Crystal record: Mg3Y3PdCuGa (P-6)

The starting structure is a calculated one from the Open Quantum Materials Database.

How was it computed?
We optimised the atoms and lattice with plane-wave r2SCAN in our DFT code, keeping the symmetry. We then ran vdW-DF-cx (VASP) on the result. For comparison we relaxed it with the machine-learned potential MACE-MPA-0 and the hybrid HSE06 (our DFT code).

Computing times, on virtual CPUs of a shared AMD EPYC server
Method | k-points | One run
r2SCAN (our DFT code) | 5×5×8 | 74 s on 1 CPU
r2SCAN (VASP) | 5×5×8 | not given
vdW-DF-cx (VASP) | 5×5×8 | not given
r2SCAN+SOC (our DFT code) | 5×5×8 | 96 s on 2 CPUs
r2SCAN-L (VASP) | 5×5×8 | not given
HSE06 (our DFT code) | 5×5×8 | 1.8 min on 6 CPUs
MACE-MPA-0 | n/a | under 1 s on 1 CPU
One run is the wall time to compute the 9-atom cell from scratch, at fixed geometry with those k-points, plus any analysis of its bands, orbitals and charges, which differs between methods.

HSE06 tends to make a metal's bands too wide and its moments too large, so a GGA is often nearer to measurement. The density of states is a broadened average over interpolated bands, and can be 20% or more from the value at the Fermi level itself. The k-mesh alone can make changes of about 3% in the density of states, so its trend here is hardly resolved.

Where are the atoms?
data_Mg3Y3PdCuGa
_symmetry_space_group_name_H-M 'P-6'
_symmetry_Int_Tables_number 174
_cell_length_a 7.47
_cell_length_b 7.47
_cell_length_c 4.072
_cell_angle_alpha 90
_cell_angle_beta 90
_cell_angle_gamma 120
loop_
_atom_site_label
_atom_site_fract_x
_atom_site_fract_y
_atom_site_fract_z
Mg1 0.0916 0.6644 0.5
Cu1 0.3333 0.6667 0
Ga1 0.6667 0.3333 0.5
Y1 0.3268 0.0771 0
Pd1 0 0 0.5

What does the calculation predict?
Formation energy (eV/atom): r2SCAN gives −0.502, MACE-MPA-0 gives −0.481, HSE06 gives −0.531
Bulk modulus (GPa): MACE-MPA-0 gives 61
Density of states within 0.4 eV of E_F (states/eV per atom): r2SCAN gives 0.68, HSE06 gives 0.58, vdW-DF-cx gives 0.74

What is known of its stability?
At 0 K, MACE-MPA-0 finds no imaginary vibration in a supercell of 18 atoms.